Monoclinic Ca2SnGeS4 from first principles

This crystal was modelled from Ca2SnGeSe4 (P2/m) by replacing Se by S.

How was it computed?
Our DFT code relaxed the cell in HSE06, with our DFT code's soft PAW datasets, plane waves to 420 eV, Gaussian smearing of 0.02 eV. That geometry also served for G0W0@HSE06 (VASP). A copy was also relaxed with r2SCAN (our DFT code).

Computing times, on virtual CPUs of a shared AMD EPYC server
Method | k-points | One run
HSE06 (our DFT code) | 4×6×4 | 76 s on 2 CPUs
r2SCAN (our DFT code) | 4×6×4 | 47 s on 1 CPU
GLLB-SC (GPAW) | 4×6×4 | not given
MS1 (VASP) | 4×6×4 | not given
B3LYP (our DFT code) | 3×4×3 | 74 s on 1 CPU
G0W0@HSE06 (VASP) | 2×4×2 | not given
evGW0@r2SCAN (VASP) | 2×4×2 | not given
RPA@r2SCAN (VASP) | n/a | not given
One run is the wall time to compute the 8-atom cell from scratch, at fixed geometry with those k-points, plus any analysis of its bands, orbitals and charges, which differs between methods. Semilocal runs correct the energies, forces and stresses of B3LYP (our DFT code) for a coarse k-mesh, and a single run's time leaves them out. The RPA's time for a cell covers about twenty starts of its program, on the primitive cell and several k-meshes, which count as one run.

A machine-learned potential finds that this structure, once disturbed, distorts and gains at least 6 meV per atom. The G0W0@HSE06 gap is rough, as its basis and k-mesh aren't fully converged. The formation energy's elemental references include the S8 molecule.

Where are the atoms?
The crystal is monoclinic (P2/m). Its primitive cell in POSCAR format:
Ca2SnGeS4
1.0
6.9647 0 0.0005
0 4.016 0
-2.3162 0 6.6003
Ca Ge S Sn
2 1 4 1
Direct
0 0 0
0.5 0.5 0
0.5 0 0.5
0.2594 0 0.7538
0.7406 0 0.2462
0.2588 0.5 0.2526
0.7412 0.5 0.7474
0 0.5 0.5

Ca has 6 S at 2.81 to 2.88 Å; Sn has 6 S at 2.88 Å; Ge has 6 S at 2.82 Å.

What does the calculation predict?
Property | HSE06 | G0W0@HSE06 | r2SCAN
Band gap (eV) | 1.78 | 2.04 | 1.45
Formation energy (eV/atom) | −1.221 | n/a | −1.315
Volume per atom (Å³) | 23.08 | n/a | 23.08
Harmonic-mean electron mass (m_e) | n/a | n/a | 0.306
Harmonic-mean hole mass (m_e) | n/a | n/a | 0.37
Highest TO phonon at Γ (cm⁻¹) | 266 | n/a | 265

In HSE06 the gap is direct. The self-consistent evGW0@r2SCAN in the program VASP gives a band gap of 1.99 eV.

What is known of its stability?
At 0 K, HSE06 finds it unstable, with imaginary vibration at the zone centre (down to 81i cm⁻¹). The RPA's numerical error is about 5 meV per atom in a crystal with a clear gap and 15 in one without, or at times three times that, so it doesn't resolve smaller differences. In RPA@r2SCAN (VASP), at the HSE06 geometry, this crystal's formation energy from the elements is −1.338 eV/atom.